Computed properties of Ni4Rh5Zn (P4/mmm)

Ni4Rh5Zn was derived from Fe4Rh5Zn (P4/mmm) by replacing Fe by Ni.

The geometry is from r2SCAN (VASP, 450 eV cutoff) under symmetry constraints. Single-point runs followed with LDA (GPAW). Values from PBEsol (VASP) and the machine-learned potential MACE-MPA-0 follow a separate relaxation.

Computing times, on virtual CPUs of a shared Intel Xeon server
Method | k-points | One run
r2SCAN (VASP) | 11×11×2 | not given
PBEsol (VASP) | 11×11×2 | not given
LDA (GPAW) | 11×11×2 | 5.1 min on 4 CPUs
TASK (VASP) | 11×11×2 | not given
LAK (VASP) | 11×11×2 | not given
MACE-MPA-0 | n/a | under 1 s on 1 CPU
PBEsol+DMFT (w2dynamics) | 12×12×2 | not given
One run is the wall time to compute the 10-atom cell from scratch, at fixed geometry with those k-points, plus any analysis of its bands, orbitals and charges, which differs between methods. DMFT's k-points and times are for primitive cells, which can have fewer atoms, and one run covers its bands and all the iterations of its loop.

A machine-learned potential finds that this structure, once disturbed, distorts and gains at least 44 meV per atom. The properties listed below are for a state with no moment on Ni. Optical values are for the mean permittivity over polarisations, from direct transitions, broadened by 0.1 eV or more, and lack excitons, local fields and phonons. They have a k-mesh of their own (16×16×4), which can leave them a few per cent off. Free electrons have Gaussian fillings of 0.2 eV here, and an assumed damping of 0.1 eV. In tests on known metals, the reflectance of orange or red light was typically 5 points off, but up to 30 in coloured ones such as copper and gold. In tests on known crystals, the index and extinction at 193 nm were typically 0.1 off, and at times 0.6. The density of states is a broadened average over interpolated bands, and can be 20% or more from the value at the Fermi level itself.

The crystal is tetragonal (P4/mmm). Its primitive cell in fractional coordinates:
a, b, c = 3.011, 3.011, 13.768 Å; α, β, γ = 90°, 90°, 90°
Ni 0 0 0.0968
Ni 0 0 0.9032
Ni 0 0 0.2909
Ni 0 0 0.7091
Zn 0 0 0.5
Rh 0.5 0.5 0
Rh 0.5 0.5 0.195
Rh 0.5 0.5 0.805
Rh 0.5 0.5 0.3923
Rh 0.5 0.5 0.6077

Property | r2SCAN | PBEsol | MACE-MPA-0 | LDA
Formation energy (eV/atom) | 0.043 | 0.052 | 0.026 | n/a
Volume per atom (Å³) | 12.49 | 12.29 | 13.03 | n/a
Reflectance at 589 nm (%) | 73.1 | 72.8 | n/a | n/a
Refractive index at 589 nm | 2.19 | 2.19 | n/a | n/a
Extinction coefficient at 193 nm | 1.83 | 1.79 | n/a | n/a
Density of states at E_F (states/eV per atom) | 1.35 | 1.50 | n/a | 1.52

It has no band gap in r2SCAN, and the states at the Fermi level are mainly Rh d and Ni d. Dynamical mean-field theory (PBEsol+DMFT in w2dynamics; U = 8.5 eV and J = 0.93 eV on Ni d; U = 4.5 eV and J = 0.67 eV on Rh d) describes the paramagnet at 600 K. Such results depend on U and J. The paramagnet is a Fermi liquid. It has a mass enhancement of 1.5 and no large unscreened d moment.

At 0 K, MACE-MPA-0 finds it unstable against strain. In r2SCAN it is unstable against its elements.